Relaxed structures: TaNbC2

The amount of P in strained TaNbC2 was varied, by putting it in place of one C atom (next to 3 Nb and 3 Ta) in cells of 32 and 8 atoms. In each cell the atoms and the lattice normal to the strained plane relaxed.

TaNbC2 (P-6m2), under +1.5% of biaxial strain in the (0001) plane, relaxed in PBE (GPAW):
{"group": "P-6m2", "cell": {"a": 3.101, "c": 11.432}, "sites": [["C", "1e", "2/3", "1/3", 0], ["C", "1f", "2/3", "1/3", 0.5], ["C", "2i", "2/3", "1/3", 0.2497], ["Nb", "2g", 0, 0, 0.3754], ["Ta", "2g", 0, 0, 0.1255]]}

P substituting for C (next to 3 Nb and 3 Ta) in TaNbC2 (P-6m2), under +1.5% of biaxial strain in the (0001) plane, 6.25% P, relaxed in PBE (GPAW):
{"group": "P3m1", "cell": {"a": 6.202, "c": 11.571}, "sites": [["C", "1a", 0, 0, 0.5014], ["C", "1a", 0, 0, 0.7502], ["C", "1a", 0, 0, 0.998], ["C", "3d", 0.5007, 0.0014, 0.9964], ["C", "3d", 0.5009, 0.0017, 0.7503], ["C", "3d", 0.5012, 0.0023, 0.5036], ["C", "3d", 0.5021, 0.0043, 0.2495], ["Nb", "1c", "2/3", "1/3", 0.3739], ["Nb", "1c", "2/3", "1/3", 0.6251], ["Nb", "3d", 0.1649, 0.3299, 0.6265], ["Nb", "3d", 0.1771, 0.3542, 0.3823], ["P", "1a", 0, 0, 0.2517], ["Ta", "1c", "2/3", "1/3", 0.1283], ["Ta", "1c", "2/3", "1/3", 0.8748], ["Ta", "3d", 0.1657, 0.3314, 0.8722], ["Ta", "3d", 0.1766, 0.3532, 0.118]]}

P substituting for C (next to 3 Nb and 3 Ta) in TaNbC2 (P-6m2), under +1.5% of biaxial strain in the (0001) plane, 25% P, relaxed in PBE (GPAW):
8
Lattice="-3.1008 0 0 1.5504 -2.6853 0 0 0 12.1508" pbc="T T T"
Ta 0 0 1.23
P -1.55 -0.895 3.049
Nb 0 0 4.845
C -1.55 -0.895 6.222
Nb 0 0 7.68
C -1.55 -0.895 9.115
Ta 0 0 10.532
C -1.55 -0.895 12.005
